Relaxed structures: ZnPtAs2

Films of ZnPtAs2 with (11-20) faces were cut to different thicknesses. Each has the bulk's composition, and bare surfaces. Indices refer to the conventional cell of the ordered crystal (R3m). On the cubic axes of the simpler crystal in which Zn and Pt aren't told apart, (11-20) is of the type {110}. The in-plane lattice was held at the bulk's, and all atoms relaxed.

The (11-20) surface of ZnPtAs2 (R3m), 4.1 Å film, relaxed in PBE (VASP):
8
Lattice="6.6959 0.0002 0 -2.491 6.6204 0 0 0 15.042" pbc="T T F"
As 2.546 6.46 5.858
As 0.462 5.581 6.63
Zn -1.893 5.035 6.949
Pt 2.507 4.44 7.443
Pt 3.753 1.13 7.599
Zn -0.647 1.725 8.093
As 1.707 2.271 8.412
As 3.791 3.15 9.184

The (11-20) surface of ZnPtAs2 (R3m), 6.1 Å film, relaxed in PBE (VASP):
12
Lattice="6.6959 0.0002 0 -2.491 6.6204 0 0 0 17.084" pbc="T T F"
As 5.961 1.046 6.062
Zn 4.363 2.569 7.125
As 0.562 4.419 7.14
Pt 1.623 6.575 7.177
Zn 6.377 0.235 8.542
As 2.197 0.835 8.542
Pt 2.27 3.218 8.542
As -1.639 4.563 8.542
As 0.562 4.419 9.944
Pt 1.623 6.575 9.907
Zn 4.363 2.569 9.959
As 5.961 1.046 11.022

The (11-20) surface of ZnPtAs2 (R3m), 8.2 Å film, relaxed in PBE (VASP):
16
Lattice="6.6959 0.0002 0 -2.491 6.6204 0 0 0 19.126" pbc="T T F"
As 5.398 0.701 6.052
Zn 4.323 2.5 7.181
As 0.38 4.248 7.151
Pt 1.624 6.264 7.812
Zn 0.005 0.182 8.179
Pt 2.353 3.651 8.491
As 2.33 1.189 8.594
As 5.001 4.436 8.634
As 6.247 1.126 10.492
As 1.084 4.499 10.532
Pt 3.598 0.341 10.635
Zn -1.241 3.492 10.947
Pt 2.87 2.954 11.314
Zn 3.077 5.81 11.945
As 1.625 0.938 11.975
As 4.153 4.011 13.074
